Relaxed structures: WS2

Biaxial strain was applied to a sheet of WS2 in its plane. Positive strain is tensile. Only the atoms relaxed in the strained cells.

A sheet of WS2, relaxed in r2SCAN (VASP):
3
Lattice="3.1825 0 0 -1.5913 2.7562 0 0 0 16.1555" pbc="T T F"
S 1.591 0.919 6.518
W 0 1.837 8.078
S 1.591 0.919 9.637

A sheet of WS2, -1% biaxial strain in its plane, relaxed in r2SCAN (VASP):
3
Lattice="3.1508 0 0 -1.5754 2.7287 0 0 0 16.1555" pbc="T T F"
S 1.575 0.91 6.507
W 0 1.819 8.078
S 1.575 0.91 9.648

A sheet of WS2, -0.5% biaxial strain in its plane, relaxed in r2SCAN (VASP):
3
Lattice="3.1667 0 0 -1.5834 2.7425 0 0 0 16.1555" pbc="T T F"
S 1.583 0.914 6.513
W 0 1.828 8.078
S 1.583 0.914 9.643

A sheet of WS2, -0.5% biaxial strain in its plane, relaxed in WC (SIESTA):
3
Lattice="3.1431 0 0 -1.5716 2.722 0 0 0 16.1555" pbc="T T F"
S 1.572 0.907 6.495
W 0 1.815 8.078
S 1.572 0.907 9.66

A sheet of WS2, +0.5% biaxial strain in its plane, relaxed in r2SCAN (VASP):
3
Lattice="3.1986 0 0 -1.5993 2.77 0 0 0 16.1555" pbc="T T F"
S 1.599 0.923 6.523
W 0 1.847 8.078
S 1.599 0.923 9.632

A sheet of WS2, +0.5% biaxial strain in its plane, relaxed in WC (SIESTA):
3
Lattice="3.1747 0 0 -1.5873 2.7494 0 0 0 16.1555" pbc="T T F"
S 1.587 0.916 6.507
W 0 1.833 8.078
S 1.587 0.916 9.648

A sheet of WS2, +1% biaxial strain in its plane, relaxed in r2SCAN (VASP):
3
Lattice="3.2145 0 0 -1.6072 2.7838 0 0 0 16.1555" pbc="T T F"
S 1.607 0.928 6.529
W 0 1.856 8.078
S 1.607 0.928 9.627

A sheet of WS2, +1% biaxial strain in its plane, relaxed in LDA (Quantum ESPRESSO):
3
Lattice="3.1534 0 0 -1.5767 2.7309 0 0 0 16.1555" pbc="T T F"
S 1.577 0.91 6.529
W 0 1.821 8.078
S 1.577 0.91 9.626
